Relaxed structures: AgCu2Sn4

In AgCu2Sn4, every Sn atom was replaced by Al, In, Sb or Bi. Each began in the structure of AgCu2Sn4, and the atoms and the lattice relaxed within its symmetry.

AgCu2Sn4 (R-3m), relaxed in PBEsol:
{"group": "R-3m", "cell": {"a": 4.341, "c": 26.882}, "sites": [["Ag", "3a", 0, 0, 0], ["Cu", "6c", 0, 0, 0.0985], ["Sn", "6c", 0, 0, 0.2015], ["Sn", "6c", 0, 0, 0.3857]]}

AgCu2Sn4 (R-3m), relaxed in r2SCAN+SOC:
{"group": "R-3m", "cell": {"a": 4.367, "c": 27.118}, "sites": [["Ag", "3a", 0, 0, 0], ["Cu", "6c", 0, 0, 0.0987], ["Sn", "6c", 0, 0, 0.2015], ["Sn", "6c", 0, 0, 0.3874]]}

AgCu2Sn4 (R-3m), relaxed in HISS:
{"group": "R-3m", "cell": {"a": 4.365, "c": 27.237}, "sites": [["Ag", "3a", 0, 0, 0], ["Cu", "6c", 0, 0, 0.0988], ["Sn", "6c", 0, 0, 0.2012], ["Sn", "6c", 0, 0, 0.3881]]}

AgCu2Sn4 (R-3m), relaxed in HSE06:
{"group": "R-3m", "cell": {"a": 4.383, "c": 27.275}, "sites": [["Ag", "3a", 0, 0, 0], ["Cu", "6c", 0, 0, 0.0986], ["Sn", "6c", 0, 0, 0.2013], ["Sn", "6c", 0, 0, 0.3872]]}

AgCu2Al4 (R-3m), relaxed in PBEsol:
{"group": "R-3m", "cell": {"a": 3.943, "c": 25.469}, "sites": [["Ag", "3a", 0, 0, 0], ["Al", "6c", 0, 0, 0.198], ["Al", "6c", 0, 0, 0.3935], ["Cu", "6c", 0, 0, 0.1005]]}

AgCu2Al4 (R-3m), relaxed in r2SCAN+SOC:
{"group": "R-3m", "cell": {"a": 3.965, "c": 25.536}, "sites": [["Ag", "3a", 0, 0, 0], ["Al", "6c", 0, 0, 0.1981], ["Al", "6c", 0, 0, 0.3963], ["Cu", "6c", 0, 0, 0.1009]]}

AgCu2Al4 (R-3m), relaxed in HISS:
{"group": "R-3m", "cell": {"a": 3.981, "c": 25.703}, "sites": [["Ag", "3a", 0, 0, 0], ["Al", "6c", 0, 0, 0.1982], ["Al", "6c", 0, 0, 0.398], ["Cu", "6c", 0, 0, 0.1009]]}

AgCu2Al4 (R-3m), relaxed in HSE06:
{"group": "R-3m", "cell": {"a": 3.987, "c": 25.722}, "sites": [["Ag", "3a", 0, 0, 0], ["Al", "6c", 0, 0, 0.1983], ["Al", "6c", 0, 0, 0.3972], ["Cu", "6c", 0, 0, 0.1009]]}

AgCu2In4 (R-3m), relaxed in PBEsol:
{"group": "R-3m", "cell": {"a": 4.292, "c": 26.687}, "sites": [["Ag", "3a", 0, 0, 0], ["Cu", "6c", 0, 0, 0.0976], ["In", "6c", 0, 0, 0.2], ["In", "6c", 0, 0, 0.388]]}

AgCu2In4 (R-3m), relaxed in r2SCAN+SOC:
{"group": "R-3m", "cell": {"a": 4.321, "c": 26.887}, "sites": [["Ag", "3a", 0, 0, 0], ["Cu", "6c", 0, 0, 0.0977], ["In", "6c", 0, 0, 0.1998], ["In", "6c", 0, 0, 0.3891]]}

AgCu2In4 (R-3m), relaxed in HISS:
{"group": "R-3m", "cell": {"a": 4.333, "c": 27.12}, "sites": [["Ag", "3a", 0, 0, 0], ["Cu", "6c", 0, 0, 0.0979], ["In", "6c", 0, 0, 0.1995], ["In", "6c", 0, 0, 0.3895]]}

AgCu2In4 (R-3m), relaxed in HSE06:
{"group": "R-3m", "cell": {"a": 4.352, "c": 27.153}, "sites": [["Ag", "3a", 0, 0, 0], ["Cu", "6c", 0, 0, 0.0977], ["In", "6c", 0, 0, 0.1998], ["In", "6c", 0, 0, 0.3888]]}

AgCu2Sb4 (R-3m), relaxed in PBEsol:
{"group": "R-3m", "cell": {"a": 4.207, "c": 29.835}, "sites": [["Ag", "3a", 0, 0, 0], ["Cu", "6c", 0, 0, 0.0914], ["Sb", "6c", 0, 0, 0.2025], ["Sb", "6c", 0, 0, 0.3857]]}

AgCu2Sb4 (R-3m), relaxed in r2SCAN+SOC:
{"group": "R-3m", "cell": {"a": 4.204, "c": 30.887}, "sites": [["Ag", "3a", 0, 0, 0], ["Cu", "6c", 0, 0, 0.0902], ["Sb", "6c", 0, 0, 0.2037], ["Sb", "6c", 0, 0, 0.3868]]}

AgCu2Sb4 (R-3m), relaxed in HISS:
{"group": "R-3m", "cell": {"a": 4.302, "c": 29.272}, "sites": [["Ag", "3a", 0, 0, 0], ["Cu", "6c", 0, 0, 0.093], ["Sb", "6c", 0, 0, 0.2004], ["Sb", "6c", 0, 0, 0.3878]]}

AgCu2Sb4 (R-3m), relaxed in HSE06 (doubtful: it relaxed to a cell whose proportions differ from the given one's by over 8%):
{"group": "R-3m", "cell": {"a": 4.322, "c": 29.146}, "sites": [["Ag", "3a", 0, 0, 0], ["Cu", "6c", 0, 0, 0.0936], ["Sb", "6c", 0, 0, 0.2008], ["Sb", "6c", 0, 0, 0.3869]]}

AgCu2Bi4 (R-3m), relaxed in PBEsol:
{"group": "R-3m", "cell": {"a": 4.567, "c": 27.771}, "sites": [["Ag", "3a", 0, 0, 0], ["Bi", "6c", 0, 0, 0.2026], ["Bi", "6c", 0, 0, 0.3835], ["Cu", "6c", 0, 0, 0.0961]]}

AgCu2Bi4 (R-3m), relaxed in r2SCAN+SOC (doubtful: it relaxed to a cell whose proportions differ from the given one's by over 8%):
{"group": "R-3m", "cell": {"a": 4.445, "c": 30.624}, "sites": [["Ag", "3a", 0, 0, 0], ["Bi", "6c", 0, 0, 0.2033], ["Bi", "6c", 0, 0, 0.3851], ["Cu", "6c", 0, 0, 0.0903]]}

AgCu2Bi4 (R-3m), relaxed in HISS:
{"group": "R-3m", "cell": {"a": 4.58, "c": 28.394}, "sites": [["Ag", "3a", 0, 0, 0], ["Bi", "6c", 0, 0, 0.2016], ["Bi", "6c", 0, 0, 0.3846], ["Cu", "6c", 0, 0, 0.0958]]}

AgCu2Bi4 (R-3m), relaxed in HSE06:
{"group": "R-3m", "cell": {"a": 4.601, "c": 28.294}, "sites": [["Ag", "3a", 0, 0, 0], ["Bi", "6c", 0, 0, 0.2018], ["Bi", "6c", 0, 0, 0.3841], ["Cu", "6c", 0, 0, 0.096]]}

AgCu2Al4 (R-3m), held on the lattice of AgCu2Sn4, relaxed in r2SCAN:
{"group": "R-3m", "cell": {"a": 4.368, "c": 27.139}, "sites": [["Ag", "3a", 0, 0, 0], ["Al", "6c", 0, 0, 0.1991], ["Al", "6c", 0, 0, 0.4143], ["Cu", "6c", 0, 0, 0.103]]}

AgCu2Al4 (R-3m), held on the lattice of AgCu2Sn4, relaxed in PBEsol:
{"group": "R-3m", "cell": {"a": 4.341, "c": 26.882}, "sites": [["Ag", "3a", 0, 0, 0], ["Al", "6c", 0, 0, 0.1986], ["Al", "6c", 0, 0, 0.4061], ["Cu", "6c", 0, 0, 0.1017]]}

AgCu2Al4 (R-3m), held on the lattice of AgCu2Sn4, relaxed in r2SCAN+SOC:
{"group": "R-3m", "cell": {"a": 4.367, "c": 27.118}, "sites": [["Ag", "3a", 0, 0, 0], ["Al", "6c", 0, 0, 0.1991], ["Al", "6c", 0, 0, 0.4143], ["Cu", "6c", 0, 0, 0.103]]}

AgCu2Al4 (R-3m), held on the lattice of AgCu2Sn4, relaxed in HISS:
{"group": "R-3m", "cell": {"a": 4.365, "c": 27.239}, "sites": [["Ag", "3a", 0, 0, 0], ["Al", "6c", 0, 0, 0.1988], ["Al", "6c", 0, 0, 0.4139], ["Cu", "6c", 0, 0, 0.1029]]}

AgCu2Al4 (R-3m), held on the lattice of AgCu2Sn4, relaxed in HSE06:
{"group": "R-3m", "cell": {"a": 4.383, "c": 27.272}, "sites": [["Ag", "3a", 0, 0, 0], ["Al", "6c", 0, 0, 0.1985], ["Al", "6c", 0, 0, 0.4129], ["Cu", "6c", 0, 0, 0.1028]]}
